Magnetic moments of HfTi4MnNi6 (P-3m1)

The starting structure is that of Ti5Mn7 (P-3m1), with the Mn on one of its sites replaced by Ni, and the Ti on one of its sites replaced by Hf.

VASP relaxed the atoms and the lattice in PBE, with PBE PAW potentials (Ti_pv, Mn_pv, Ni_pv, Hf_pv), a 520 eV cutoff, Gaussian smearing of 0.1 eV and 6×6×3 k-points along the computed cell's own vectors. The spins are collinear and spin–orbit coupling is left out, so no moment has an orbital part. An atom's moment is the part within a sphere round it, so the atoms' moments needn't add up to the cell's. In a test, such moments on V to Ni lay typically 0.2 to 0.4 μB from measured ordered moments. In a test, a search of spin orders like the one below ended with antiparallel spins for three in four known antiferromagnets, and with parallel ones for seven in eight ferromagnets.

Computing times, on virtual CPUs of a shared server
Method | k-points | Work | Runs | Total CPU time
PBE (VASP) | 6×6×3 | 1 cell of 12 atoms, relaxed | 8 | 17 h
A total includes any relaxation, mostly from another method's geometry, and further runs for band edges, spin states, other properties or references, whose cells and meshes can differ.

The PBE formation energy is against the pure elements, each relaxed by the same method, and has no fitted corrections. In a test on known compounds, such values lay typically 0.05 eV per atom from measured enthalpies, and over 0.18 in one case of ten. It doesn't show whether the crystal is stable against other compounds.

The crystal is trigonal, P-3m1 (No. 164), with a = 4.899 Å, c = 7.899 Å. These and the sites are of the conventional cell, and the computed one has 12 atoms.

Element | Site | Position | Spin moment in PBE (μB)
Ti | 2d | 1/3, 2/3, 0.4258 | 0.53
Ti | 2d | 1/3, 2/3, 0.0644 | 0.69
Mn | 1a | 0, 0, 0 | −2.48
Ni | 6i | 0.3460, 0.1730, 0.2403 | −0.10
Hf | 1b | 0, 0, 1/2 | 0.10

Property | Method and value
Net spin moment of the 12-atom cell | PBE gives 0.12 μB
Formation energy | PBE gives −0.282 eV/atom
Volume | PBE gives 13.68 Å³ per atom

In PBE the state given has antiparallel spins that don't cancel, and no gap or one of under 0.1 eV. Its spins started with sizes of 4 μB on Mn and 1.5 μB on Ni. The crystal was first relaxed from a start with parallel spins, and two other patterns of signs were then tried at that geometry. The first state is the one given. The nearest other had antiparallel spins that cancel, and lay 22 meV per atom of Mn above it. An order that wasn't tried may lie lower. The relaxation kept the symmetry of the atoms and their starting spins. Any distortions of under 0.02 Å were then averaged out.